Relaxed structures: Ge

Biaxial strain was applied to pure Ge in the (0001) plane. Positive strain is tensile. The atoms and the rest of the lattice relaxed, so that the only stress is the imposed one.

Ge (P63/mmc), +0.8% biaxial strain in the (0001) plane, relaxed in r2SCAN (VASP):
{"group": "P6_3/mmc", "cell": {"a": 4.027, "c": 6.581}, "sites": [["Ge", "4f", "1/3", "2/3", 0.0623]]}

Ge (P63/mmc), +0.8% biaxial strain in the (0001) plane, relaxed in PBEsol (Quantum ESPRESSO):
{"group": "P6_3/mmc", "cell": {"a": 4.031, "c": 6.574}, "sites": [["Ge", "4f", "1/3", "2/3", 0.062]]}

Ge (P63/mmc), +0.8% biaxial strain in the (0001) plane, relaxed in MS-PBEl (VASP):
{"group": "P6_3/mmc", "cell": {"a": 4.051, "c": 6.62}, "sites": [["Ge", "4f", "1/3", "2/3", 0.063]]}

Ge (P63/mmc), +1.6% biaxial strain in the (0001) plane, relaxed in r2SCAN (VASP):
{"group": "P6_3/mmc", "cell": {"a": 4.059, "c": 6.569}, "sites": [["Ge", "4f", "1/3", "2/3", 0.0618]]}

Ge (P63/mmc), +1.6% biaxial strain in the (0001) plane, relaxed in PBEsol (Quantum ESPRESSO):
{"group": "P6_3/mmc", "cell": {"a": 4.063, "c": 6.554}, "sites": [["Ge", "4f", "1/3", "2/3", 0.0612]]}

Ge (P63/mmc), +1.6% biaxial strain in the (0001) plane, relaxed in MS-PBEl (VASP):
{"group": "P6_3/mmc", "cell": {"a": 4.083, "c": 6.608}, "sites": [["Ge", "4f", "1/3", "2/3", 0.0629]]}

Ge (P63/mmc), +2.4% biaxial strain in the (0001) plane, relaxed in r2SCAN (VASP):
{"group": "P6_3/mmc", "cell": {"a": 4.091, "c": 6.551}, "sites": [["Ge", "4f", "1/3", "2/3", 0.061]]}

Ge (P63/mmc), +2.4% biaxial strain in the (0001) plane, relaxed in MS-PBEl (VASP):
{"group": "P6_3/mmc", "cell": {"a": 4.115, "c": 6.594}, "sites": [["Ge", "4f", "1/3", "2/3", 0.0627]]}

Ge (P63/mmc), +2.4% biaxial strain in the (0001) plane, other dimensions held, relaxed in r2SCAN (VASP):
{"group": "P6_3/mmc", "cell": {"a": 4.091, "c": 6.596}, "sites": [["Ge", "4f", "1/3", "2/3", 0.0617]]}

Ge (P63/mmc), +2.4% biaxial strain in the (0001) plane, other dimensions held, relaxed in MS-PBEl (VASP):
{"group": "P6_3/mmc", "cell": {"a": 4.115, "c": 6.625}, "sites": [["Ge", "4f", "1/3", "2/3", 0.0629]]}
